Relaxed structures: V5MoMn4

Films of V5MoMn4 were cut with (110) or (101) faces. Each has the bulk's composition, and bare surfaces. Indices refer to the conventional cell of the ordered crystal (P4/mmm). On the cubic axes of the simpler crystal in which Mn and Mo aren't told apart, (110) is of the type {110} and (101) is of the type {510}. The in-plane lattice was held at the bulk's, and all atoms relaxed.

V5MoMn4 (P4/mmm), relaxed in PBEsol:
{"group": "P4/mmm", "cell": {"a": 2.875, "c": 14.482}, "sites": [["Mn", "2h", 0.5, 0.5, 0.0974], ["Mn", "2h", 0.5, 0.5, 0.2923], ["Mo", "1d", 0.5, 0.5, 0.5], ["V", "1a", 0, 0, 0], ["V", "2g", 0, 0, 0.1943], ["V", "2g", 0, 0, 0.3895]]}

V5MoMn4 (P4/mmm), relaxed in r2SCAN+rVV10:
{"group": "P4/mmm", "cell": {"a": 2.885, "c": 14.544}, "sites": [["Mn", "2h", 0.5, 0.5, 0.0973], ["Mn", "2h", 0.5, 0.5, 0.2922], ["Mo", "1d", 0.5, 0.5, 0.5], ["V", "1a", 0, 0, 0], ["V", "2g", 0, 0, 0.1943], ["V", "2g", 0, 0, 0.3893]]}

The (110) surface of V5MoMn4 (P4/mmm), 8.1 Å film, relaxed in r2SCAN:
40
Lattice="14.5783 0 0 0 4.0903 0 0 0 19.0997" pbc="T T F"
Mo 7.289 0 6.274
V 5.705 2.045 6.468
V 8.874 2.045 6.468
Mn 4.323 0 6.647
Mn 10.256 0 6.647
V 0 2.045 6.561
V 2.872 2.045 6.551
V 11.706 2.045 6.551
Mn 1.437 0 6.681
Mn 13.141 0 6.681
V 0 0 8.526
V 2.86 0 8.53
V 5.725 0 8.487
V 8.853 0 8.487
V 11.719 0 8.53
Mn 1.434 2.045 8.544
Mn 4.298 2.045 8.517
Mo 7.289 2.045 8.462
Mn 10.28 2.045 8.517
Mn 13.145 2.045 8.544
Mn 1.434 0 10.556
Mn 4.298 0 10.583
Mo 7.289 0 10.637
Mn 10.28 0 10.583
Mn 13.145 0 10.556
V 0 2.045 10.573
V 2.86 2.045 10.57
V 5.725 2.045 10.613
V 8.853 2.045 10.613
V 11.719 2.045 10.57
Mn 1.437 2.045 12.419
Mn 13.141 2.045 12.419
V 0 0 12.538
V 2.872 0 12.549
V 11.706 0 12.549
Mn 4.323 2.045 12.453
Mn 10.256 2.045 12.453
V 5.705 0 12.632
V 8.874 0 12.632
Mo 7.289 2.045 12.826

The (110) surface of V5MoMn4 (P4/mmm), 8.1 Å film, relaxed in PBEsol:
40
Lattice="14.4818 0 0 0 4.0665 0 0 0 19.0997" pbc="T T F"
Mo 7.241 0 6.312
V 5.662 2.033 6.486
V 8.82 2.033 6.486
V 0 2.033 6.575
V 2.844 2.033 6.561
V 11.637 2.033 6.561
Mn 1.427 0 6.699
Mn 4.288 0 6.66
Mn 10.193 0 6.66
Mn 13.055 0 6.699
V 0 0 8.535
V 2.843 0 8.535
V 5.694 0 8.493
V 8.788 0 8.493
V 11.639 0 8.535
Mn 4.269 2.033 8.525
Mo 7.241 2.033 8.474
Mn 10.213 2.033 8.525
Mn 1.425 2.033 8.553
Mn 13.057 2.033 8.553
Mn 1.425 0 10.547
Mn 13.057 0 10.547
Mn 4.269 0 10.575
Mo 7.241 0 10.625
Mn 10.213 0 10.575
V 0 2.033 10.564
V 2.843 2.033 10.564
V 5.694 2.033 10.606
V 8.788 2.033 10.606
V 11.639 2.033 10.564
Mn 1.427 2.033 12.401
Mn 4.288 2.033 12.44
Mn 10.193 2.033 12.44
Mn 13.055 2.033 12.401
V 0 0 12.525
V 2.844 0 12.539
V 11.637 0 12.539
V 5.662 0 12.614
V 8.82 0 12.614
Mo 7.241 2.033 12.788

The (110) surface of V5MoMn4 (P4/mmm), 8.1 Å film, relaxed in r2SCAN+rVV10:
40
Lattice="14.5439 0 0 0 4.0806 0 0 0 19.0997" pbc="T T F"
Mo 7.272 0 6.276
V 5.691 2.04 6.471
V 8.853 2.04 6.471
Mn 4.311 0 6.649
Mn 10.233 0 6.649
V 0 2.04 6.562
V 2.865 2.04 6.55
V 11.679 2.04 6.55
Mn 1.433 0 6.683
Mn 13.111 0 6.683
V 0 0 8.53
V 2.853 0 8.533
V 5.712 0 8.49
V 8.832 0 8.49
V 11.691 0 8.533
Mn 1.43 2.04 8.546
Mn 4.288 2.04 8.521
Mo 7.272 2.04 8.465
Mn 10.256 2.04 8.521
Mn 13.113 2.04 8.546
Mn 1.43 0 10.554
Mn 4.288 0 10.579
Mo 7.272 0 10.635
Mn 10.256 0 10.579
Mn 13.113 0 10.554
V 0 2.04 10.57
V 2.853 2.04 10.567
V 5.712 2.04 10.61
V 8.832 2.04 10.61
V 11.691 2.04 10.567
Mn 1.433 2.04 12.416
Mn 13.111 2.04 12.416
V 0 0 12.538
V 2.865 0 12.55
V 11.679 0 12.55
Mn 4.311 2.04 12.45
Mn 10.233 2.04 12.45
V 5.691 0 12.628
V 8.853 0 12.628
Mo 7.272 2.04 12.824

The (101) surface of V5MoMn4 (P4/mmm), 11.3 Å film, relaxed in r2SCAN:
40
Lattice="14.8624 0 0 0 2.8923 0 0 0 23.7322" pbc="T T F"
V 8.678 0 6.578
Mn 0.975 1.446 6.741
Mn 3.846 1.446 7.245
V 11.412 0 7.282
Mo 6.922 1.446 7.376
V 14.333 0 7.63
V 2.209 0 8.167
Mn 9.787 1.446 8.201
V 4.997 0 8.578
Mn 12.558 1.446 8.762
V 8.122 0 9.361
Mn 0.507 1.446 9.364
Mn 3.334 1.446 9.908
V 10.918 0 9.976
Mo 6.31 1.446 10.379
V 13.723 0 10.46
V 1.681 0 10.984
Mn 9.239 1.446 11.023
V 4.494 0 11.503
Mn 12.053 1.446 11.589
Mn 14.854 1.446 12.143
V 7.55 0 12.229
V 10.362 0 12.748
Mn 2.805 1.446 12.709
V 13.183 0 13.272
Mo 5.734 1.446 13.353
V 1.125 0 13.756
Mn 8.709 1.446 13.824
V 3.922 0 14.371
Mn 11.537 1.446 14.368
Mn 14.348 1.446 14.97
V 7.047 0 15.155
Mn 2.257 1.446 15.531
V 9.835 0 15.565
V 12.573 0 16.102
Mo 5.122 1.446 16.356
V 0.632 0 16.45
Mn 8.197 1.446 16.487
Mn 11.069 1.446 16.991
V 3.366 0 17.154

The (101) surface of V5MoMn4 (P4/mmm), 11.3 Å film, relaxed in PBEsol:
40
Lattice="14.7645 0 0 0 2.8754 0 0 0 23.7322" pbc="T T F"
V 8.632 0 6.62
Mn 0.977 1.438 6.793
V 11.329 0 7.294
Mn 3.834 1.438 7.274
Mo 6.869 1.438 7.409
V 14.219 0 7.649
V 2.202 0 8.193
Mn 9.72 1.438 8.236
V 4.989 0 8.608
Mn 12.48 1.438 8.783
V 8.069 0 9.37
Mn 0.504 1.438 9.376
Mn 3.323 1.438 9.912
V 10.845 0 9.992
Mo 6.267 1.438 10.388
V 13.63 0 10.466
V 1.674 0 10.985
Mn 9.175 1.438 11.036
V 4.47 0 11.514
Mn 11.972 1.438 11.596
Mn 14.757 1.438 12.136
V 7.495 0 12.219
V 10.29 0 12.747
Mn 2.79 1.438 12.696
V 13.099 0 13.266
Mo 5.697 1.438 13.344
V 1.119 0 13.74
Mn 8.642 1.438 13.82
V 3.895 0 14.362
Mn 11.461 1.438 14.356
Mn 14.249 1.438 14.949
V 6.975 0 15.124
V 9.763 0 15.539
Mn 2.244 1.438 15.496
V 12.51 0 16.083
Mo 5.095 1.438 16.323
V 0.635 0 16.439
Mn 8.13 1.438 16.458
Mn 10.987 1.438 16.939
V 3.332 0 17.112

The (101) surface of V5MoMn4 (P4/mmm), 11.3 Å film, relaxed in r2SCAN+rVV10:
40
Lattice="14.8273 0 0 0 2.8854 0 0 0 23.7322" pbc="T T F"
V 8.66 0 6.586
Mn 0.978 1.443 6.748
Mn 3.838 1.443 7.25
V 11.386 0 7.28
Mo 6.902 1.443 7.384
V 14.294 0 7.638
V 2.204 0 8.177
Mn 9.764 1.443 8.209
V 4.988 0 8.586
Mn 12.531 1.443 8.769
V 8.103 0 9.363
Mn 0.507 1.443 9.369
Mn 3.327 1.443 9.911
V 10.893 0 9.976
Mo 6.294 1.443 10.382
V 13.691 0 10.463
V 1.677 0 10.989
Mn 9.217 1.443 11.025
V 4.482 0 11.506
Mn 12.024 1.443 11.589
Mn 14.819 1.443 12.143
V 7.533 0 12.226
V 10.339 0 12.744
Mn 2.798 1.443 12.707
V 13.152 0 13.269
Mo 5.721 1.443 13.35
V 1.122 0 13.756
Mn 8.688 1.443 13.821
V 3.912 0 14.369
Mn 11.509 1.443 14.363
Mn 14.312 1.443 14.963
V 7.028 0 15.146
Mn 2.252 1.443 15.524
V 9.811 0 15.555
V 12.548 0 16.094
Mo 5.114 1.443 16.348
V 0.63 0 16.452
Mn 8.177 1.443 16.482
Mn 11.038 1.443 16.984
V 3.355 0 17.147
